Relaxed structures: InSnBi

In InSnBi, one In atom in 8 was replaced by Mg, Hg or Tl. All runs used one cell of 24 atoms, in which the atoms and the lattice relaxed.

Mg substituting for In in InSnBi (F-43m), 1 in 8, relaxed in r2SCAN (VASP):
{"group": "F-43m", "cell": {"a": 14.764}, "sites": [["Bi", "4c", 0.25, 0.25, 0.25], ["Bi", "4d", 0.25, 0.25, 0.75], ["Bi", "24f", 0, 0, 0.2421], ["In", "4b", 0, 0, 0.5], ["In", "24g", 0.003, 0.25, 0.75], ["Mg", "4a", 0, 0, 0], ["Sn", "16e", 0.1235, 0.1235, 0.6235], ["Sn", "16e", 0.1248, 0.1248, 0.1248]]}

Mg substituting for In in InSnBi (F-43m), 1 in 8, relaxed in PBEsol (GPAW):
{"group": "F-43m", "cell": {"a": 14.579}, "sites": [["Bi", "4c", 0.25, 0.25, 0.25], ["Bi", "4d", 0.25, 0.25, 0.75], ["Bi", "24f", 0, 0, 0.2454], ["In", "4b", 0, 0, 0.5], ["In", "24g", 0.0029, 0.25, 0.75], ["Mg", "4a", 0, 0, 0], ["Sn", "16e", 0.1236, 0.1236, 0.6236], ["Sn", "16e", 0.1251, 0.1251, 0.1251]]}

Hg substituting for In in InSnBi (F-43m), 1 in 8, relaxed in r2SCAN (VASP):
{"group": "F-43m", "cell": {"a": 14.792}, "sites": [["Bi", "4c", 0.25, 0.25, 0.25], ["Bi", "4d", 0.25, 0.25, 0.75], ["Bi", "24f", 0, 0, 0.2528], ["Hg", "4a", 0, 0, 0], ["In", "4b", 0, 0, 0.5], ["In", "24g", 0.002, 0.25, 0.25], ["Sn", "16e", 0.123, 0.123, 0.123], ["Sn", "16e", 0.1255, 0.1255, 0.6255]]}

Hg substituting for In in InSnBi (F-43m), 1 in 8, relaxed in PBEsol (GPAW):
{"group": "F-43m", "cell": {"a": 14.593}, "sites": [["Bi", "4c", 0.25, 0.25, 0.25], ["Bi", "4d", 0.25, 0.25, 0.75], ["Bi", "24f", 0, 0, 0.2524], ["Hg", "4a", 0, 0, 0], ["In", "4b", 0, 0, 0.5], ["In", "24g", 0.0021, 0.25, 0.25], ["Sn", "16e", 0.1225, 0.1225, 0.1225], ["Sn", "16e", 0.1256, 0.1256, 0.6256]]}

Tl substituting for In in InSnBi (F-43m), 1 in 8, relaxed in r2SCAN (VASP):
{"group": "F-43m", "cell": {"a": 14.839}, "sites": [["Bi", "4c", 0.25, 0.25, 0.25], ["Bi", "4d", 0.25, 0.25, 0.75], ["Bi", "24f", 0, 0, 0.2504], ["In", "4b", 0, 0, 0.5], ["In", "24g", 0.0017, 0.25, 0.75], ["Sn", "16e", 0.1248, 0.1248, 0.6248], ["Sn", "16e", 0.1271, 0.1271, 0.1271], ["Tl", "4a", 0, 0, 0]]}

Tl substituting for In in InSnBi (F-43m), 1 in 8, relaxed in PBEsol (GPAW):
{"group": "F-43m", "cell": {"a": 14.633}, "sites": [["Bi", "4c", 0.25, 0.25, 0.25], ["Bi", "4d", 0.25, 0.25, 0.75], ["Bi", "24f", 0, 0, 0.2501], ["In", "4b", 0, 0, 0.5], ["In", "24g", 0.0012, 0.25, 0.75], ["Sn", "16e", 0.1249, 0.1249, 0.6249], ["Sn", "16e", 0.1266, 0.1266, 0.1266], ["Tl", "4a", 0, 0, 0]]}
